Relaxed structures: In7Pb5

Biaxial strain was applied to In7Pb5 in the (001) plane. Positive strain is tensile. The atoms and the rest of the lattice relaxed, so that the only stress is the imposed one.

In7Pb5 (Pmm2), relaxed in HISS:
{"group": "Pmm2", "cell": {"a": 3.336, "b": 10.443, "c": 9.789}, "sites": [["In", "1a", 0, 0, 0.5115], ["In", "1a", 0, 0, 0.9852], ["In", "1d", 0.5, 0.5, 0.2646], ["In", "2g", 0, 0.3261, 0.5011], ["In", "2h", 0.5, 0.1653, 0.7475], ["Pb", "1d", 0.5, 0.5, 0.7401], ["Pb", "2g", 0, 0.3321, 0.0007], ["Pb", "2h", 0.5, 0.1624, 0.2503]]}

In7Pb5 (Pmm2), relaxed in HSE06:
{"group": "Pmm2", "cell": {"a": 3.354, "b": 10.472, "c": 9.819}, "sites": [["In", "1a", 0, 0, 0.5108], ["In", "1a", 0, 0, 0.9861], ["In", "1d", 0.5, 0.5, 0.2635], ["In", "2g", 0, 0.3271, 0.501], ["In", "2h", 0.5, 0.1653, 0.7473], ["Pb", "1d", 0.5, 0.5, 0.7411], ["Pb", "2g", 0, 0.3323, 0.0006], ["Pb", "2h", 0.5, 0.1627, 0.2505]]}

In7Pb5 (Pmm2), +0.75% biaxial strain in the (001) plane, relaxed in r2SCAN:
{"group": "Pmm2", "cell": {"a": 3.366, "b": 10.556, "c": 9.713}, "sites": [["In", "1a", 0, 0, 0.5127], ["In", "1a", 0, 0, 0.9826], ["In", "1d", 0.5, 0.5, 0.2691], ["In", "2g", 0, 0.3236, 0.5014], ["In", "2h", 0.5, 0.1648, 0.7473], ["Pb", "1d", 0.5, 0.5, 0.7375], ["Pb", "2g", 0, 0.3329, 0.0011], ["Pb", "2h", 0.5, 0.1615, 0.2494]]}

In7Pb5 (Pmm2), +0.75% biaxial strain in the (001) plane, relaxed in PBEsol:
{"group": "Pmm2", "cell": {"a": 3.345, "b": 10.392, "c": 9.604}, "sites": [["In", "1a", 0, 0, 0.5113], ["In", "1a", 0, 0, 0.9856], ["In", "1d", 0.5, 0.5, 0.2638], ["In", "2g", 0, 0.3276, 0.5009], ["In", "2h", 0.5, 0.1649, 0.7466], ["Pb", "1d", 0.5, 0.5, 0.7408], ["Pb", "2g", 0, 0.3324, 0.0006], ["Pb", "2h", 0.5, 0.1628, 0.2513]]}

In7Pb5 (Pmm2), +0.75% biaxial strain in the (001) plane, relaxed in r2SCAN+SOC:
{"group": "Pmm2", "cell": {"a": 3.376, "b": 10.523, "c": 9.726}, "sites": [["In", "1a", 0, 0, 0.5113], ["In", "1a", 0, 0, 0.9813], ["In", "1d", 0.5, 0.5, 0.2739], ["In", "2g", 0, 0.322, 0.5022], ["In", "2h", 0.5, 0.1642, 0.7472], ["Pb", "1d", 0.5, 0.5, 0.7364], ["Pb", "2g", 0, 0.3342, 0.0007], ["Pb", "2h", 0.5, 0.1617, 0.2487]]}

In7Pb5 (Pmm2), +0.75% biaxial strain in the (001) plane, relaxed in HISS:
{"group": "Pmm2", "cell": {"a": 3.361, "b": 10.523, "c": 9.698}, "sites": [["In", "1a", 0, 0, 0.5114], ["In", "1a", 0, 0, 0.9852], ["In", "1d", 0.5, 0.5, 0.2643], ["In", "2g", 0, 0.3266, 0.5011], ["In", "2h", 0.5, 0.1652, 0.7472], ["Pb", "1d", 0.5, 0.5, 0.7409], ["Pb", "2g", 0, 0.3321, 0.0009], ["Pb", "2h", 0.5, 0.1623, 0.2501]]}

In7Pb5 (Pmm2), +0.75% biaxial strain in the (001) plane, relaxed in HSE06:
{"group": "Pmm2", "cell": {"a": 3.381, "b": 10.546, "c": 9.729}, "sites": [["In", "1a", 0, 0, 0.5104], ["In", "1a", 0, 0, 0.9865], ["In", "1d", 0.5, 0.5, 0.263], ["In", "2g", 0, 0.3277, 0.5012], ["In", "2h", 0.5, 0.1651, 0.747], ["Pb", "1d", 0.5, 0.5, 0.742], ["Pb", "2g", 0, 0.3322, 0.0006], ["Pb", "2h", 0.5, 0.1628, 0.2504]]}

In7Pb5 (Pmm2), +1.5% biaxial strain in the (001) plane, relaxed in r2SCAN:
{"group": "Pmm2", "cell": {"a": 3.391, "b": 10.635, "c": 9.604}, "sites": [["In", "1a", 0, 0, 0.512], ["In", "1a", 0, 0, 0.9832], ["In", "1d", 0.5, 0.5, 0.268], ["In", "2g", 0, 0.3248, 0.5017], ["In", "2h", 0.5, 0.1641, 0.7469], ["Pb", "1d", 0.5, 0.5, 0.7389], ["Pb", "2g", 0, 0.3326, 0.0011], ["Pb", "2h", 0.5, 0.1616, 0.2495]]}

In7Pb5 (Pmm2), +1.5% biaxial strain in the (001) plane, relaxed in PBEsol:
{"group": "Pmm2", "cell": {"a": 3.37, "b": 10.47, "c": 9.49}, "sites": [["In", "1a", 0, 0, 0.5106], ["In", "1a", 0, 0, 0.9861], ["In", "1d", 0.5, 0.5, 0.2631], ["In", "2g", 0, 0.3286, 0.5013], ["In", "2h", 0.5, 0.1644, 0.7462], ["Pb", "1d", 0.5, 0.5, 0.742], ["Pb", "2g", 0, 0.3321, 0.0005], ["Pb", "2h", 0.5, 0.1631, 0.2514]]}

In7Pb5 (Pmm2), +1.5% biaxial strain in the (001) plane, relaxed in r2SCAN+SOC:
{"group": "Pmm2", "cell": {"a": 3.401, "b": 10.602, "c": 9.62}, "sites": [["In", "1a", 0, 0, 0.5108], ["In", "1a", 0, 0, 0.982], ["In", "1d", 0.5, 0.5, 0.2739], ["In", "2g", 0, 0.3221, 0.5024], ["In", "2h", 0.5, 0.1637, 0.7473], ["Pb", "1d", 0.5, 0.5, 0.7364], ["Pb", "2g", 0, 0.3348, 0.0006], ["Pb", "2h", 0.5, 0.1619, 0.2483]]}

In7Pb5 (Pmm2), +1.5% biaxial strain in the (001) plane, relaxed in HISS:
{"group": "Pmm2", "cell": {"a": 3.386, "b": 10.601, "c": 9.585}, "sites": [["In", "1a", 0, 0, 0.5107], ["In", "1a", 0, 0, 0.9858], ["In", "1d", 0.5, 0.5, 0.2628], ["In", "2g", 0, 0.3282, 0.5014], ["In", "2h", 0.5, 0.1646, 0.7467], ["Pb", "1d", 0.5, 0.5, 0.7428], ["Pb", "2g", 0, 0.3316, 0.0008], ["Pb", "2h", 0.5, 0.1626, 0.2502]]}

In7Pb5 (Pmm2), +1.5% biaxial strain in the (001) plane, relaxed in HSE06:
{"group": "Pmm2", "cell": {"a": 3.406, "b": 10.624, "c": 9.617}, "sites": [["In", "1a", 0, 0, 0.5097], ["In", "1a", 0, 0, 0.9871], ["In", "1d", 0.5, 0.5, 0.2615], ["In", "2g", 0, 0.3293, 0.5016], ["In", "2h", 0.5, 0.1644, 0.7466], ["Pb", "1d", 0.5, 0.5, 0.7439], ["Pb", "2g", 0, 0.3317, 0.0004], ["Pb", "2h", 0.5, 0.1633, 0.2507]]}

In7Pb5 (Pmm2), +2.25% biaxial strain in the (001) plane, relaxed in r2SCAN:
{"group": "Pmm2", "cell": {"a": 3.416, "b": 10.713, "c": 9.467}, "sites": [["In", "1a", 0, 0, 0.5109], ["In", "1a", 0, 0, 0.9842], ["In", "1d", 0.5, 0.5, 0.2662], ["In", "2g", 0, 0.3264, 0.5023], ["In", "2h", 0.5, 0.1633, 0.7462], ["Pb", "1d", 0.5, 0.5, 0.7407], ["Pb", "2g", 0, 0.332, 0.0007], ["Pb", "2h", 0.5, 0.162, 0.25]]}

In7Pb5 (Pmm2), +2.25% biaxial strain in the (001) plane, relaxed in PBEsol:
{"group": "Pmm2", "cell": {"a": 3.394, "b": 10.547, "c": 9.353}, "sites": [["In", "1a", 0, 0, 0.5101], ["In", "1a", 0, 0, 0.9867], ["In", "1d", 0.5, 0.5, 0.2622], ["In", "2g", 0, 0.3293, 0.5017], ["In", "2h", 0.5, 0.1641, 0.7458], ["Pb", "1d", 0.5, 0.5, 0.7427], ["Pb", "2g", 0, 0.3319, 0.0003], ["Pb", "2h", 0.5, 0.1631, 0.2516]]}

In7Pb5 (Pmm2), +2.25% biaxial strain in the (001) plane, relaxed in r2SCAN+SOC:
{"group": "Pmm2", "cell": {"a": 3.427, "b": 10.68, "c": 9.48}, "sites": [["In", "1a", 0, 0, 0.5097], ["In", "1a", 0, 0, 0.983], ["In", "1d", 0.5, 0.5, 0.2744], ["In", "2g", 0, 0.3225, 0.503], ["In", "2h", 0.5, 0.1627, 0.7472], ["Pb", "1d", 0.5, 0.5, 0.7361], ["Pb", "2g", 0, 0.336, 0.0004], ["Pb", "2h", 0.5, 0.1619, 0.248]]}

In7Pb5 (Pmm2), +2.25% biaxial strain in the (001) plane, relaxed in HISS:
{"group": "Pmm2", "cell": {"a": 3.411, "b": 10.679, "c": 9.457}, "sites": [["In", "1a", 0, 0, 0.5099], ["In", "1a", 0, 0, 0.9865], ["In", "1d", 0.5, 0.5, 0.2611], ["In", "2g", 0, 0.3296, 0.502], ["In", "2h", 0.5, 0.1642, 0.746], ["Pb", "1d", 0.5, 0.5, 0.7444], ["Pb", "2g", 0, 0.3311, 0.0004], ["Pb", "2h", 0.5, 0.163, 0.2508]]}

In7Pb5 (Pmm2), +2.25% biaxial strain in the (001) plane, relaxed in HSE06:
{"group": "Pmm2", "cell": {"a": 3.431, "b": 10.703, "c": 9.488}, "sites": [["In", "1a", 0, 0, 0.509], ["In", "1a", 0, 0, 0.988], ["In", "1d", 0.5, 0.5, 0.2598], ["In", "2g", 0, 0.3305, 0.5021], ["In", "2h", 0.5, 0.164, 0.746], ["Pb", "1d", 0.5, 0.5, 0.7452], ["Pb", "2g", 0, 0.331, 0], ["Pb", "2h", 0.5, 0.1637, 0.2511]]}

In7Pb5 (Pmm2), +2.25% biaxial strain in the (001) plane, other dimensions held, relaxed in r2SCAN:
{"group": "Pmm2", "cell": {"a": 3.416, "b": 10.713, "c": 9.803}, "sites": [["In", "1a", 0, 0, 0.5119], ["In", "1a", 0, 0, 0.9828], ["In", "1d", 0.5, 0.5, 0.2694], ["In", "2g", 0, 0.323, 0.502], ["In", "2h", 0.5, 0.1645, 0.7476], ["Pb", "1d", 0.5, 0.5, 0.7384], ["Pb", "2g", 0, 0.3331, 0.0007], ["Pb", "2h", 0.5, 0.1613, 0.2486]]}

In7Pb5 (Pmm2), +2.25% biaxial strain in the (001) plane, other dimensions held, relaxed in PBEsol:
{"group": "Pmm2", "cell": {"a": 3.394, "b": 10.547, "c": 9.694}, "sites": [["In", "1a", 0, 0, 0.5104], ["In", "1a", 0, 0, 0.9862], ["In", "1d", 0.5, 0.5, 0.2633], ["In", "2g", 0, 0.3279, 0.5014], ["In", "2h", 0.5, 0.1647, 0.7466], ["Pb", "1d", 0.5, 0.5, 0.742], ["Pb", "2g", 0, 0.3325, 0.0003], ["Pb", "2h", 0.5, 0.163, 0.251]]}

In7Pb5 (Pmm2), +2.25% biaxial strain in the (001) plane, other dimensions held, relaxed in r2SCAN+SOC:
{"group": "Pmm2", "cell": {"a": 3.427, "b": 10.68, "c": 9.817}, "sites": [["In", "1a", 0, 0, 0.5107], ["In", "1a", 0, 0, 0.981], ["In", "1d", 0.5, 0.5, 0.2756], ["In", "2g", 0, 0.3207, 0.5028], ["In", "2h", 0.5, 0.1641, 0.7476], ["Pb", "1d", 0.5, 0.5, 0.7363], ["Pb", "2g", 0, 0.3349, 0.0003], ["Pb", "2h", 0.5, 0.1615, 0.2477]]}

In7Pb5 (Pmm2), +2.25% biaxial strain in the (001) plane, other dimensions held, relaxed in HISS:
{"group": "Pmm2", "cell": {"a": 3.411, "b": 10.679, "c": 9.787}, "sites": [["In", "1a", 0, 0, 0.5105], ["In", "1a", 0, 0, 0.9859], ["In", "1d", 0.5, 0.5, 0.2632], ["In", "2g", 0, 0.3272, 0.5016], ["In", "2h", 0.5, 0.1651, 0.7472], ["Pb", "1d", 0.5, 0.5, 0.7428], ["Pb", "2g", 0, 0.3321, 0.0005], ["Pb", "2h", 0.5, 0.1624, 0.2497]]}

In7Pb5 (Pmm2), +2.25% biaxial strain in the (001) plane, other dimensions held, relaxed in HSE06:
{"group": "Pmm2", "cell": {"a": 3.431, "b": 10.703, "c": 9.819}, "sites": [["In", "1a", 0, 0, 0.5095], ["In", "1a", 0, 0, 0.9871], ["In", "1d", 0.5, 0.5, 0.2619], ["In", "2g", 0, 0.3283, 0.5017], ["In", "2h", 0.5, 0.165, 0.7471], ["Pb", "1d", 0.5, 0.5, 0.7438], ["Pb", "2g", 0, 0.3323, 0.0002], ["Pb", "2h", 0.5, 0.1631, 0.2501]]}
